Crystal record: EuGeN2 (P3m1)

This crystal was derived from EuSnN2 (P3m1; itself made from GaN by substitution) by replacing Sn by Ge.

The geometry is from PBE (VASP, 520 eV cutoff) under symmetry constraints. Single-point runs followed with r2SCAN+rVV10 (VASP). Values from the machine-learned potential SevenNet-l3i5 follow a separate relaxation.

Computing times, on virtual CPUs of a shared server
Method | k-points | One run
PBE (VASP) | 11×11×6 | 3.2 min on 2 CPUs
r2SCAN+rVV10 (VASP) | 11×11×6 | 14 min on 2 CPUs
HSE06 (VASP) | 6×6×3 | 10 min on 16 CPUs
SevenNet-l3i5 | n/a | under 1 s on 1 CPU
One run is the wall time to compute the 4-atom cell from scratch, at fixed geometry with those k-points, plus any analysis of its bands, orbitals and charges, which differs between methods.

The density of states is a broadened average over interpolated bands, and can be 20% or more from the value at the Fermi level itself. The orbitals' densities at the program's own Fermi level add up to more than the PBE density of states. Two such values in three are over 10% too low, and some by half. PBE: Without U the 4f levels lie too near the Fermi level. r2SCAN+rVV10: Without U the 4f levels lie too near the Fermi level. The Fermi velocity is from interpolated bands, which at times puts it 10 to 20% too low. The spins were started parallel, and another order may lie lower.

The crystal is trigonal (P3m1). Its primitive cell in fractional coordinates:
a, b, c = 3.553, 3.553, 5.912 Å; α, β, γ = 90°, 90°, 120°
N 0 0 0.8231
N 0.6667 0.3333 0.4196
Ge 0 0 0.5146
Eu 0.6667 0.3333 0.9927

Property | PBE | SevenNet-l3i5 | r2SCAN+rVV10
Formation energy (eV/atom) | −0.304 | −0.320 | n/a
Spin moment per atom (μB) | 1.67 | n/a | 1.67
Volume per atom (Å³) | 16.16 | 15.51 | n/a
Density of states at E_F (states/eV per atom) | 0.94 | n/a | 0.64
Mean Fermi velocity (10⁵ m/s) | 0.9 | n/a | 1.4

It has no band gap in PBE, and the states at the Fermi level are mainly Eu f.

At 0 K, SevenNet-l3i5 finds it unstable against strain.